Relaxed structures: YPtIn

One point defect at a time was put into YPtIn: Pt vacancy (next to 6 In and 3 Y); Pt vacancy (next to 3 In and 6 Y). The perfect cell has 27 atoms. Its lattice was held, and the atoms relaxed.

YPtIn (P31m), relaxed in r2SCAN (VASP):
{"group": "P31m", "cell": {"a": 7.642, "c": 3.862}, "sites": [["In", "3c", 0, 0.2601, 0.9998], ["Pt", "1a", 0, 0, 0.4995], ["Pt", "2b", "1/3", "2/3", 0.0006], ["Y", "3c", 0, 0.5932, 0.5]]}

YPtIn (P31m), relaxed in PBEsol (VASP):
{"group": "P31m", "cell": {"a": 7.583, "c": 3.812}, "sites": [["In", "3c", 0, 0.7389, 0.0003], ["Pt", "1a", 0, 0, 0.5005], ["Pt", "2b", "1/3", "2/3", 0.9994], ["Y", "3c", 0, 0.4062, 0.4999]]}

A neutral Pt vacancy (next to 6 In and 3 Y) in YPtIn (P31m), 27-atom cell, relaxed in r2SCAN (VASP):
{"group": "R3m", "cell": {"a": 13.237, "c": 11.587}, "sites": [["In", "9b", 0.081, 0.1621, 0.6632], ["In", "9b", 0.0818, 0.1636, 0.0255], ["In", "9b", 0.085, 0.17, 0.3121], ["Pt", "3a", 0, 0, 0.482], ["Pt", "3a", 0, 0, 0.8471], ["Pt", "18c", 0.0005, 0.3297, 0.6666], ["Y", "9b", 0.1867, 0.3733, 0.8354], ["Y", "9b", 0.1991, 0.3983, 0.5046], ["Y", "9b", 0.2003, 0.4007, 0.1608]]}

A neutral Pt vacancy (next to 6 In and 3 Y) in YPtIn (P31m), 27-atom cell, relaxed in PBEsol (VASP):
{"group": "R3m", "cell": {"a": 13.135, "c": 11.437}, "sites": [["In", "9b", 0.0813, 0.1627, 0.6633], ["In", "9b", 0.0821, 0.1641, 0.026], ["In", "9b", 0.0851, 0.1702, 0.3113], ["Pt", "3a", 0, 0, 0.4819], ["Pt", "3a", 0, 0, 0.8473], ["Pt", "18c", 0.0005, 0.33, 0.6667], ["Y", "9b", 0.1867, 0.3734, 0.8356], ["Y", "9b", 0.199, 0.3979, 0.5042], ["Y", "9b", 0.2007, 0.4013, 0.1609]]}

A neutral Pt vacancy (next to 3 In and 6 Y) in YPtIn (P31m), 27-atom cell, relaxed in r2SCAN (VASP):
{"group": "R3", "cell": {"a": 13.237, "c": 11.587}, "sites": [["In", "9b", 0.0826, 0.2423, 0.9998], ["In", "9b", 0.0856, 0.506, 0.3331], ["In", "9b", 0.0858, 0.2453, 0.3341], ["Pt", "3a", 0, 0, 0.3349], ["Pt", "3a", 0, 0, 0.6644], ["Pt", "9b", 0.0001, 0.3339, 0.8334], ["Pt", "9b", 0.0005, 0.6694, 0.9998], ["Y", "9b", 0.1946, 0.7283, 0.4956], ["Y", "9b", 0.1953, 0.7286, 0.8375], ["Y", "9b", 0.1962, 0.7298, 0.1669]]}

A neutral Pt vacancy (next to 3 In and 6 Y) in YPtIn (P31m), 27-atom cell, relaxed in PBEsol (VASP):
{"group": "R3", "cell": {"a": 13.135, "c": 11.437}, "sites": [["In", "9b", 0.0829, 0.2413, 0.9999], ["In", "9b", 0.0858, 0.5065, 0.3327], ["In", "9b", 0.0863, 0.2453, 0.3345], ["Pt", "3a", 0, 0, 0.3361], ["Pt", "3a", 0, 0, 0.6632], ["Pt", "9b", 0.0005, 0.6692, 0.9998], ["Pt", "9b", 0.0008, 0.3341, 0.8334], ["Y", "9b", 0.1953, 0.7285, 0.4955], ["Y", "9b", 0.1957, 0.7289, 0.8376], ["Y", "9b", 0.1963, 0.7303, 0.1669]]}
